NaScPBr (R3m)

This crystal was modelled from KScPBr (R3m; itself made from EuTe by substitution) by replacing K by Na.

The geometry is from PBE (VASP, 450 eV cutoff) under symmetry constraints. Single-point runs followed with the hybrid HSE06 (VASP). Values from the machine-learned potential MACE-MPA-0 and r2SCAN (VASP) follow a separate relaxation.

Computing times, on virtual CPUs of a shared server
Method | k-points | Work | Runs | Total CPU time
PBE (VASP) | 8×8×8 | 6 cells of 4 atoms, relaxed, some with phonons, elastic constants and permittivity | 154 | 8.2 h
r2SCAN (VASP) | 8×8×8 | 6 cells of 4 atoms, relaxed | 32 | 70 min
HSE06 (VASP) | 4×4×4 | 6 cells of 4 atoms, fixed geometry | 6 | 55 min
MACE-MPA-0 | n/a | 6 cells of 4 atoms, relaxed, some with phonons and elastic constants | 218 | 1.2 min
This crystal was computed as one of a series. A total includes any relaxation, mostly from another method's geometry, and further runs for band edges, spin states, other properties or references, whose cells and meshes can differ.

The formation energy's elemental references include the Br2 molecule and orthorhombic P.

data_NaScPBr
_symmetry_space_group_name_H-M 'R3m'
_symmetry_Int_Tables_number 160
_cell_length_a 3.95
_cell_length_b 3.95
_cell_length_c 21.172
_cell_angle_alpha 90
_cell_angle_beta 90
_cell_angle_gamma 120
loop_
_atom_site_label
_atom_site_fract_x
_atom_site_fract_y
_atom_site_fract_z
P1 0 0 0.2622
Na1 0 0 0.5122
Sc1 0 0 0.9833
Br1 0 0 0.7422

Na has 3 Br at 3.16 and 3 P at 2.88 Å; Sc has 3 Br at 3.00 and 3 P at 2.56 Å.

At 0 K, PBE finds no imaginary vibration at the zone centre.

Property | Method and value
Band gap (eV) | PBE gives 2.10, HSE06 gives 3.05, r2SCAN gives 2.44
Formation energy (eV/atom) | PBE gives −1.275, MACE-MPA-0 gives −1.309, r2SCAN gives −1.498
Volume per atom (Å³) | PBE gives 23.84, MACE-MPA-0 gives 24.16, r2SCAN gives 23.34
Mean static permittivity | PBE gives 16.5
Bulk modulus (GPa) | PBE gives 35, MACE-MPA-0 gives 36
Harmonic-mean electron mass (m_e) | PBE gives 1.586
Long-wavelength refractive index | PBE gives 2.56
Shear modulus (GPa) | PBE gives 19, MACE-MPA-0 gives 20

In PBE the gap is indirect; the valence edge is mainly Sc d and P p; the conduction edge is mainly Sc d.